Relaxed structures: InGa5N6

Biaxial strain was applied to InGa5N6 in the (001) plane. Positive strain is tensile. Indices refer to the conventional cell of the ordered crystal (Cm). On the hexagonal axes of the simpler crystal in which Ga and In aren't told apart, (001) is of the type {10-11}. The atoms and the rest of the lattice relaxed, so that the only stress is the imposed one.

InGa5N6 (Cm), -1% biaxial strain in the (001) plane, relaxed in PBEsol (VASP):
{"group": "Cm", "cell": {"a": 11.858, "b": 3.201, "c": 7.764, "beta": 105.0}, "sites": [["Ga", "2a", 0.0546, 0.5, 0.1165], ["Ga", "2a", 0.2248, 0, 0.4378], ["Ga", "2a", 0.2808, 0, 0.0624], ["Ga", "2a", 0.3862, 0.5, 0.7776], ["Ga", "2a", 0.4423, 0.5, 0.3862], ["In", "2a", 0.112, 0.5, 0.7249], ["N", "2a", 0.0697, 0, 0.2663], ["N", "2a", 0.1852, 0.5, 0.0054], ["N", "2a", 0.2433, 0.5, 0.5855], ["N", "2a", 0.3492, 0, 0.3154], ["N", "2a", 0.403, 0, 0.9313], ["N", "2a", 0.4989, 0.5, 0.6406]]}

InGa5N6 (Cm), -0.5% biaxial strain in the (001) plane, relaxed in PBEsol (VASP):
{"group": "Cm", "cell": {"a": 11.918, "b": 3.217, "c": 7.73, "beta": 105.09}, "sites": [["Ga", "2a", 0.0546, 0.5, 0.1165], ["Ga", "2a", 0.225, 0, 0.4378], ["Ga", "2a", 0.2805, 0, 0.0619], ["Ga", "2a", 0.3862, 0.5, 0.7777], ["Ga", "2a", 0.4421, 0.5, 0.3857], ["In", "2a", 0.1117, 0.5, 0.724], ["N", "2a", 0.0696, 0, 0.2663], ["N", "2a", 0.1855, 0.5, 0.0059], ["N", "2a", 0.2433, 0.5, 0.5855], ["N", "2a", 0.3495, 0, 0.316], ["N", "2a", 0.4029, 0, 0.9313], ["N", "2a", 0.4992, 0.5, 0.6414]]}

InGa5N6 (Cm), +0.5% biaxial strain in the (001) plane, relaxed in PBEsol (VASP):
{"group": "Cm", "cell": {"a": 12.037, "b": 3.249, "c": 7.678, "beta": 105.24}, "sites": [["Ga", "2a", 0.0547, 0.5, 0.1165], ["Ga", "2a", 0.2251, 0, 0.4377], ["Ga", "2a", 0.2801, 0, 0.0611], ["Ga", "2a", 0.3863, 0.5, 0.7779], ["Ga", "2a", 0.4417, 0.5, 0.385], ["In", "2a", 0.111, 0.5, 0.7223], ["N", "2a", 0.0695, 0, 0.2662], ["N", "2a", 0.1859, 0.5, 0.0068], ["N", "2a", 0.2432, 0.5, 0.5853], ["N", "2a", 0.35, 0, 0.3171], ["N", "2a", 0.4027, 0, 0.9313], ["N", "2a", 0.4997, 0.5, 0.6428]]}

InGa5N6 (Cm), +1% biaxial strain in the (001) plane, relaxed in PBEsol (VASP):
{"group": "Cm", "cell": {"a": 12.097, "b": 3.265, "c": 7.651, "beta": 105.32}, "sites": [["Ga", "2a", 0.0548, 0.5, 0.1164], ["Ga", "2a", 0.2252, 0, 0.4377], ["Ga", "2a", 0.2799, 0, 0.0607], ["Ga", "2a", 0.3863, 0.5, 0.778], ["Ga", "2a", 0.4415, 0.5, 0.3846], ["In", "2a", 0.1107, 0.5, 0.7215], ["N", "2a", 0, 0, 0.6435], ["N", "2a", 0.0695, 0, 0.2661], ["N", "2a", 0.1861, 0.5, 0.0073], ["N", "2a", 0.2432, 0.5, 0.5852], ["N", "2a", 0.3503, 0, 0.3177], ["N", "2a", 0.4025, 0, 0.9312]]}

InGa5N6 (Cm), +1% biaxial strain in the (001) plane, other dimensions held, relaxed in PBEsol (VASP):
{"group": "Cm", "cell": {"a": 12.097, "b": 3.265, "c": 7.712, "beta": 105.3}, "sites": [["Ga", "2a", 0.0548, 0.5, 0.1165], ["Ga", "2a", 0.2252, 0, 0.4379], ["Ga", "2a", 0.2801, 0, 0.0612], ["Ga", "2a", 0.3863, 0.5, 0.7778], ["Ga", "2a", 0.4417, 0.5, 0.3851], ["In", "2a", 0.1109, 0.5, 0.7222], ["N", "2a", 0.0695, 0, 0.2662], ["N", "2a", 0.1859, 0.5, 0.0067], ["N", "2a", 0.2432, 0.5, 0.5854], ["N", "2a", 0.35, 0, 0.3172], ["N", "2a", 0.4026, 0, 0.9312], ["N", "2a", 0.4998, 0.5, 0.6429]]}
